Trigonal Au4Co2Pd3Sb3 from first principles

Au4Co2Pd3Sb3 was built from Au4Cu2Pd3Sn3 (P3m1; itself made from AuSn by substitution) by replacing Sn by Sb, then replacing Cu by Co.

The DFT code relaxed the cell in PBE, with the DFT code's soft PAW datasets, plane waves to 420 eV, Gaussian smearing of 0.1 eV. That geometry also served for r2SCAN. A copy was also relaxed with the machine-learned potential MACE-MPA-0.

Computing times, on virtual CPUs of a shared Intel Xeon (Granite Rapids) server
Method | k-points | One run
PBE | 9×9×2 | 1.7 min on 8 CPUs
r2SCAN | 9×9×2 | 8.1 min on 2 CPUs
MACE-MPA-0 | n/a | under 1 s on 1 CPU
One run is the wall time to compute the 12-atom cell from scratch, at fixed geometry with those k-points, plus any analysis of its bands, orbitals and charges, which differs between methods.

An atom moved by 0.9 Å as the cell relaxed, so its bonds may not be those that it was built with. A machine-learned potential finds that this structure, once disturbed, distorts and gains at least 90 meV per atom. The density of states is a broadened average over interpolated bands, and can be 20% or more from the value at the Fermi level itself. Bulk Au4Co2Pd3Sb3 was computed with parallel spins. At its relaxed geometry under PBE, the lower of two antiparallel starts ends within 15 meV per magnetic atom, so the true order is left open.

The crystal is trigonal (P3m1). Its primitive cell in extended XYZ format, in Å:
12
Lattice="4.1488 0 0 -2.0744 3.593 0 0 0 16.2067" pbc="T T T"
Co 0 0 7.783
Co 0 0 5.579
Pd 2.074 1.198 4.724
Pd 0 2.395 1.694
Pd 0 2.395 6.538
Sb 2.074 1.198 8.422
Sb 2.074 1.198 15.165
Sb 0 2.395 11.959
Au 0 0 3.087
Au 0 0 0.31
Au 0 0 13.477
Au 0 0 10.4

At 0 K, MACE-MPA-0 finds it unstable against strain. In PBE it is unstable against its elements.

Formation energy (eV/atom): PBE gives 0.123, MACE-MPA-0 gives 0.113
Spin moment per atom (μB): PBE gives 0.29, r2SCAN gives 0.33
Volume per atom (Å³): PBE gives 20.13, MACE-MPA-0 gives 20.23
Density of states within 0.4 eV of E_F (states/eV per atom): PBE gives 0.77, r2SCAN gives 0.66

It has no band gap in PBE, and the states at the Fermi level are mainly Co d and Pd d.